Tetragonal SbF4I from first principles

SbF4I was built from PF4I (P4/nmm; itself made from PH4Br by substitution) by replacing P by Sb.

How was it computed?
PBE+D3(BJ): plane-wave DFT (VASP), gave the structure

Computing times, on virtual CPUs of a shared server
Method | k-points | One run
PBE+D3(BJ) (VASP) | 5×5×6 | 3.1 min on 1 CPU
LAK (VASP) | 5×5×6 | 6.1 min on 2 CPUs
One run is the wall time to compute the 12-atom cell from scratch, at fixed geometry with those k-points, plus any analysis of its bands, orbitals and charges, which differs between methods.

A machine-learned potential finds that this structure, once disturbed, distorts and gains at least 259 meV per atom. The density of states is a broadened average over interpolated bands, and can be 20% or more from the value at the Fermi level itself. The formation energy's elemental references include the I2 molecule.

What does the calculation predict?
Property | PBE+D3(BJ)
Formation energy (eV/atom) | −1.575
Volume per atom (Å³) | 19.69
Density of states within 0.4 eV of E_F (states/eV per atom) | 0.31

It has no band gap in PBE+D3(BJ), and the states at the Fermi level are mainly I p and F p. Local-orbital LDA in the program CP2K disagrees on the volume per atom, giving 17.62 Å³.

Where are the atoms?
The crystal is tetragonal (P4/nmm). Its primitive cell in POSCAR format:
SbF4I
1.0
6.6153 0 0
0 6.6153 0
0 0 5.3995
F Sb I
8 2 2
Direct
0.2082 0 0.757
0.5 0.2918 0.757
0.7082 0.5 0.243
0 0.2082 0.243
0 0.7918 0.243
0.2918 0.5 0.243
0.7918 0 0.757
0.5 0.7082 0.757
0.5 0.5 0
0 0 0
0.5 0 0.258
0 0.5 0.742